Relaxed structures: La2InCd

In La2InCd, every In atom was replaced by Mg or Al. Each began in the structure of La2InCd, and the atoms and the lattice relaxed within its symmetry.

La2InCd (P4/mmm), relaxed in TM (VASP):
{"group": "P4/mmm", "cell": {"a": 3.842, "c": 8.026}, "sites": [["Cd", "1d", 0.5, 0.5, 0.5], ["In", "1c", 0.5, 0.5, 0], ["La", "2g", 0, 0, 0.2506]]}

La2InCd (P4/mmm), relaxed in r2SCAN+D4 (VASP):
{"group": "P4/mmm", "cell": {"a": 3.896, "c": 8.024}, "sites": [["Cd", "1d", 0.5, 0.5, 0.5], ["In", "1c", 0.5, 0.5, 0], ["La", "2g", 0, 0, 0.2503]]}

La2InCd (P4/mmm), relaxed in HISS (our DFT code):
{"group": "P4/mmm", "cell": {"a": 3.93, "c": 8.048}, "sites": [["Cd", "1d", 0.5, 0.5, 0.5], ["In", "1c", 0.5, 0.5, 0], ["La", "2g", 0, 0, 0.248]]}

La2MgCd (P4/mmm), relaxed in PBEsol (our DFT code):
{"group": "P4/mmm", "cell": {"a": 3.903, "c": 7.682}, "sites": [["Cd", "1d", 0.5, 0.5, 0.5], ["La", "2g", 0, 0, 0.2546], ["Mg", "1c", 0.5, 0.5, 0]]}

La2MgCd (P4/mmm), relaxed in TM (VASP):
{"group": "P4/mmm", "cell": {"a": 3.915, "c": 7.756}, "sites": [["Cd", "1d", 0.5, 0.5, 0.5], ["La", "2g", 0, 0, 0.253], ["Mg", "1c", 0.5, 0.5, 0]]}

La2MgCd (P4/mmm), relaxed in r2SCAN+D4 (VASP):
{"group": "P4/mmm", "cell": {"a": 3.944, "c": 7.824}, "sites": [["Cd", "1d", 0.5, 0.5, 0.5], ["La", "2g", 0, 0, 0.2522], ["Mg", "1c", 0.5, 0.5, 0]]}

La2MgCd (P4/mmm), relaxed in HSE06 (our DFT code):
{"group": "P4/mmm", "cell": {"a": 3.967, "c": 7.903}, "sites": [["Cd", "1d", 0.5, 0.5, 0.5], ["La", "2g", 0, 0, 0.2485], ["Mg", "1c", 0.5, 0.5, 0]]}

La2AlCd (P4/mmm), relaxed in PBEsol (our DFT code):
{"group": "P4/mmm", "cell": {"a": 3.723, "c": 7.941}, "sites": [["Al", "1c", 0.5, 0.5, 0], ["Cd", "1d", 0.5, 0.5, 0.5], ["La", "2g", 0, 0, 0.2375]]}

La2AlCd (P4/mmm), relaxed in LDA (GPAW):
{"group": "P4/mmm", "cell": {"a": 3.679, "c": 7.87}, "sites": [["Al", "1c", 0.5, 0.5, 0], ["Cd", "1d", 0.5, 0.5, 0.5], ["La", "2g", 0, 0, 0.2391]]}

La2AlCd (P4/mmm), relaxed in r2SCAN+D4 (VASP):
{"group": "P4/mmm", "cell": {"a": 3.795, "c": 7.955}, "sites": [["Al", "1c", 0.5, 0.5, 0], ["Cd", "1d", 0.5, 0.5, 0.5], ["La", "2g", 0, 0, 0.2371]]}

La2AlCd (P4/mmm), relaxed in HISS (our DFT code):
{"group": "P4/mmm", "cell": {"a": 3.809, "c": 8.058}, "sites": [["Al", "1c", 0.5, 0.5, 0], ["Cd", "1d", 0.5, 0.5, 0.5], ["La", "2g", 0, 0, 0.2365]]}

La2AlCd (P4/mmm), relaxed in HSE06 (our DFT code):
{"group": "P4/mmm", "cell": {"a": 3.803, "c": 8.052}, "sites": [["Al", "1c", 0.5, 0.5, 0], ["Cd", "1d", 0.5, 0.5, 0.5], ["La", "2g", 0, 0, 0.2361]]}

La2AlCd (P4/mmm), held on the lattice of La2InCd, relaxed in r2SCAN (our DFT code):
{"group": "P4/mmm", "cell": {"a": 3.913, "c": 8.051}, "sites": [["Al", "1c", 0.5, 0.5, 0], ["Cd", "1d", 0.5, 0.5, 0.5], ["La", "2g", 0, 0, 0.2367]]}

La2AlCd (P4/mmm), held on the lattice of La2InCd, relaxed in PBEsol (our DFT code):
{"group": "P4/mmm", "cell": {"a": 3.817, "c": 8.015}, "sites": [["Al", "1c", 0.5, 0.5, 0], ["Cd", "1d", 0.5, 0.5, 0.5], ["La", "2g", 0, 0, 0.2369]]}

La2AlCd (P4/mmm), held on the lattice of La2InCd, relaxed in TM (VASP):
{"group": "P4/mmm", "cell": {"a": 3.84, "c": 8.029}, "sites": [["Al", "1c", 0.5, 0.5, 0], ["Cd", "1d", 0.5, 0.5, 0.5], ["La", "2g", 0, 0, 0.2369]]}

La2AlCd (P4/mmm), held on the lattice of La2InCd, relaxed in r2SCAN+D4 (VASP):
{"group": "P4/mmm", "cell": {"a": 3.895, "c": 8.026}, "sites": [["Al", "1c", 0.5, 0.5, 0], ["Cd", "1d", 0.5, 0.5, 0.5], ["La", "2g", 0, 0, 0.2368]]}

La2AlCd (P4/mmm), held on the lattice of La2InCd, relaxed in HSE06 (our DFT code):
{"group": "P4/mmm", "cell": {"a": 3.921, "c": 8.063}, "sites": [["Al", "1c", 0.5, 0.5, 0], ["Cd", "1d", 0.5, 0.5, 0.5], ["La", "2g", 0, 0, 0.2358]]}
